Relaxed structures: BaSi2

In BaSi2, one Si atom in 24 was replaced by Mg, Cu or Au. All runs used one cell of 36 atoms, in which the atoms and the lattice relaxed.

Mg substituting for Si in BaSi2 (P6/mmm), 1 in 24, relaxed in r2SCAN (doubtful: the cells may differ in a second way, such as a distortion that only some of them made, so their differences needn't come from the stated change):
{"group": "R32", "cell": {"a": 14.362, "c": 15.486}, "sites": [["Ba", "9d", 0, 0.3327, 0], ["Ba", "9d", 0, 0.8317, 0], ["Ba", "18f", 0.0031, 0.8281, 0.6669], ["Mg", "3b", 0, 0, 0.5], ["Si", "6c", 0, 0, 0.1924], ["Si", "9e", 0, 0.1776, 0.5], ["Si", "9e", 0, 0.4998, 0.5], ["Si", "9e", 0, 0.6667, 0.5], ["Si", "18f", 0.0009, 0.1637, 0.846], ["Si", "18f", 0.006, 0.5018, 0.8421]]}

Mg substituting for Si in BaSi2 (P6/mmm), 1 in 24, relaxed in PBEsol:
{"group": "R32", "cell": {"a": 14.288, "c": 15.051}, "sites": [["Ba", "9d", 0, 0.3325, 0], ["Ba", "9d", 0, 0.8328, 0], ["Ba", "18f", 0.0026, 0.8285, 0.6673], ["Mg", "3b", 0, 0, 0.5], ["Si", "6c", 0, 0, 0.1896], ["Si", "9e", 0, 0.1775, 0.5], ["Si", "9e", 0, 0.4998, 0.5], ["Si", "9e", 0, 0.6664, 0.5], ["Si", "18f", 0.0012, 0.1644, 0.8435], ["Si", "18f", 0.0056, 0.5019, 0.8398]]}

Mg substituting for Si in BaSi2 (P6/mmm), 1 in 24, relaxed in r2SCAN+SOC (doubtful: the cells may differ in a second way, such as a distortion that only some of them made, so their differences needn't come from the stated change):
{"group": "R32", "cell": {"a": 14.361, "c": 15.488}, "sites": [["Ba", "9d", 0, 0.3326, 0], ["Ba", "9d", 0, 0.8315, 0], ["Ba", "18f", 0.0031, 0.8281, 0.6668], ["Mg", "3b", 0, 0, 0.5], ["Si", "6c", 0, 0, 0.1926], ["Si", "9e", 0, 0.1776, 0.5], ["Si", "9e", 0, 0.4998, 0.5], ["Si", "9e", 0, 0.6667, 0.5], ["Si", "18f", 0.0009, 0.1636, 0.8464], ["Si", "18f", 0.0061, 0.5018, 0.8427]]}

Mg substituting for Si in BaSi2 (P6/mmm), 1 in 24, relaxed in HSE06 (doubtful: the cells may differ in a second way, such as a distortion that only some of them made, so their differences needn't come from the stated change):
{"group": "R32", "cell": {"a": 14.284, "c": 15.47}, "sites": [["Ba", "9e", 0, 0.3327, 0.5], ["Ba", "9e", 0, 0.8306, 0.5], ["Ba", "18f", 0.004, 0.8283, 0.1663], ["Mg", "3a", 0, 0, 0], ["Si", "6c", 0, 0, 0.3044], ["Si", "9d", 0, 0.1778, 0], ["Si", "9d", 0, 0.4992, 0], ["Si", "9d", 0, 0.6668, 0], ["Si", "18f", 0.0006, 0.1626, 0.349], ["Si", "18f", 0.0068, 0.502, 0.346]]}

Cu substituting for Si in BaSi2 (P6/mmm), 1 in 24, relaxed in r2SCAN (doubtful: the cells may differ in a second way, such as a distortion that only some of them made, so their differences needn't come from the stated change):
{"group": "R32", "cell": {"a": 14.213, "c": 15.484}, "sites": [["Ba", "9d", 0, 0.3343, 0], ["Ba", "9d", 0, 0.8317, 0], ["Ba", "18f", 0.0023, 0.8314, 0.6667], ["Cu", "3b", 0, 0, 0.5], ["Si", "6c", 0, 0, 0.1874], ["Si", "9e", 0, 0.1629, 0.5], ["Si", "9e", 0, 0.4997, 0.5], ["Si", "9e", 0, 0.6679, 0.5], ["Si", "18f", 0.0006, 0.1653, 0.1543], ["Si", "18f", 0.0007, 0.4982, 0.8403]]}

Cu substituting for Si in BaSi2 (P6/mmm), 1 in 24, relaxed in PBEsol:
{"group": "R32", "cell": {"a": 14.14, "c": 15.069}, "sites": [["Ba", "9e", 0, 0.3342, 0.5], ["Ba", "9e", 0, 0.8325, 0.5], ["Ba", "18f", 0.0015, 0.8317, 0.1678], ["Cu", "3a", 0, 0, 0], ["Si", "6c", 0, 0, 0.3179], ["Si", "9d", 0, 0.162, 0], ["Si", "9d", 0, 0.5001, 0], ["Si", "9d", 0, 0.6681, 0], ["Si", "18f", 0.0002, 0.4979, 0.6624], ["Si", "18f", 0.0003, 0.1659, 0.6579]]}

Cu substituting for Si in BaSi2 (P6/mmm), 1 in 24, relaxed in r2SCAN+SOC (doubtful: the cells may differ in a second way, such as a distortion that only some of them made, so their differences needn't come from the stated change):
{"group": "R32", "cell": {"a": 14.212, "c": 15.483}, "sites": [["Ba", "9d", 0, 0.3344, 0], ["Ba", "9d", 0, 0.8316, 0], ["Ba", "18f", 0.0024, 0.8314, 0.6667], ["Cu", "3b", 0, 0, 0.5], ["Si", "6c", 0, 0, 0.1874], ["Si", "9e", 0, 0.1629, 0.5], ["Si", "9e", 0, 0.4997, 0.5], ["Si", "9e", 0, 0.6679, 0.5], ["Si", "18f", 0.0006, 0.1653, 0.1542], ["Si", "18f", 0.0007, 0.4982, 0.8405]]}

Cu substituting for Si in BaSi2 (P6/mmm), 1 in 24, relaxed in HSE06 (doubtful: the cells may differ in a second way, such as a distortion that only some of them made, so their differences needn't come from the stated change):
{"group": "R32", "cell": {"a": 14.158, "c": 15.459}, "sites": [["Ba", "9d", 0, 0.3342, 0], ["Ba", "9d", 0, 0.8307, 0], ["Ba", "18f", 0.0032, 0.8311, 0.666], ["Cu", "3b", 0, 0, 0.5], ["Si", "6c", 0, 0, 0.1914], ["Si", "9e", 0, 0.1646, 0.5], ["Si", "9e", 0, 0.4996, 0.5], ["Si", "9e", 0, 0.6681, 0.5], ["Si", "18f", 0.0005, 0.1641, 0.1512], ["Si", "18f", 0.0021, 0.4985, 0.8437]]}

Au substituting for Si in BaSi2 (P6/mmm), 1 in 24, relaxed in r2SCAN (doubtful: the cells may differ in a second way, such as a distortion that only some of them made, so their differences needn't come from the stated change):
{"group": "R32", "cell": {"a": 14.292, "c": 15.455}, "sites": [["Au", "3a", 0, 0, 0], ["Ba", "9e", 0, 0.3331, 0.5], ["Ba", "9e", 0, 0.8318, 0.5], ["Ba", "18f", 0.0025, 0.8312, 0.1668], ["Si", "6c", 0, 0, 0.3125], ["Si", "9d", 0, 0.1704, 0], ["Si", "9d", 0, 0.5005, 0], ["Si", "9d", 0, 0.668, 0], ["Si", "18f", 0.0004, 0.1646, 0.3451], ["Si", "18f", 0.0035, 0.4996, 0.3408]]}

Au substituting for Si in BaSi2 (P6/mmm), 1 in 24, relaxed in PBEsol:
{"group": "R32", "cell": {"a": 14.231, "c": 14.993}, "sites": [["Au", "3a", 0, 0, 0], ["Ba", "9e", 0, 0.3325, 0.5], ["Ba", "9e", 0, 0.8335, 0.5], ["Ba", "18f", 0.0001, 0.8311, 0.8312], ["Si", "6c", 0, 0, 0.3305], ["Si", "9d", 0, 0.1694, 0], ["Si", "9d", 0, 0.5021, 0], ["Si", "9d", 0, 0.6688, 0], ["Si", "18f", 0.0017, 0.1669, 0.3337], ["Si", "18f", 0.0022, 0.4987, 0.3334]]}

Au substituting for Si in BaSi2 (P6/mmm), 1 in 24, relaxed in r2SCAN+SOC (doubtful: the cells may differ in a second way, such as a distortion that only some of them made, so their differences needn't come from the stated change):
{"group": "R32", "cell": {"a": 14.282, "c": 15.461}, "sites": [["Au", "3b", 0, 0, 0.5], ["Ba", "9d", 0, 0.3331, 0], ["Ba", "9d", 0, 0.8318, 0], ["Ba", "18f", 0.0026, 0.8313, 0.6667], ["Si", "6c", 0, 0, 0.1877], ["Si", "9e", 0, 0.1699, 0.5], ["Si", "9e", 0, 0.5003, 0.5], ["Si", "9e", 0, 0.6679, 0.5], ["Si", "18f", 0.0002, 0.1645, 0.8454], ["Si", "18f", 0.0034, 0.4995, 0.841]]}

Au substituting for Si in BaSi2 (P6/mmm), 1 in 24, relaxed in HSE06 (doubtful: the cells may differ in a second way, such as a distortion that only some of them made, so their differences needn't come from the stated change):
{"group": "R32", "cell": {"a": 14.216, "c": 15.453}, "sites": [["Au", "3b", 0, 0, 0.5], ["Ba", "9d", 0, 0.333, 0], ["Ba", "9d", 0, 0.8307, 0], ["Ba", "18f", 0.0035, 0.831, 0.6662], ["Si", "6c", 0, 0, 0.1917], ["Si", "9e", 0, 0.1709, 0.5], ["Si", "9e", 0, 0.5002, 0.5], ["Si", "9e", 0, 0.6682, 0.5], ["Si", "18f", 0.0003, 0.1635, 0.8485], ["Si", "18f", 0.0044, 0.4996, 0.8444]]}
